Relaxed structures: TiSnS4

Hydrostatic pressure was applied to TiSnS4. The atoms and the lattice relaxed at each pressure.

TiSnS4 (P-3m1), at 1 GPa, relaxed in PBE+D3(BJ) (GPAW):
{"group": "P-3m1", "cell": {"a": 3.516, "c": 11.125}, "sites": [["S", "2d", "1/3", "2/3", 0.1223], ["S", "2d", "1/3", "2/3", 0.6369], ["Sn", "1b", 0, 0, 0.5], ["Ti", "1a", 0, 0, 0]]}

TiSnS4 (P-3m1), at 2 GPa, relaxed in PBE+D3(BJ) (GPAW):
{"group": "P-3m1", "cell": {"a": 3.503, "c": 10.975}, "sites": [["S", "2d", "1/3", "2/3", 0.1241], ["S", "2d", "1/3", "2/3", 0.6388], ["Sn", "1b", 0, 0, 0.5], ["Ti", "1a", 0, 0, 0]]}

TiSnS4 (P-3m1), at 3 GPa, relaxed in PBE+D3(BJ) (GPAW):
{"group": "P-3m1", "cell": {"a": 3.491, "c": 10.841}, "sites": [["S", "2d", "1/3", "2/3", 0.1257], ["S", "2d", "1/3", "2/3", 0.6405], ["Sn", "1b", 0, 0, 0.5], ["Ti", "1a", 0, 0, 0]]}
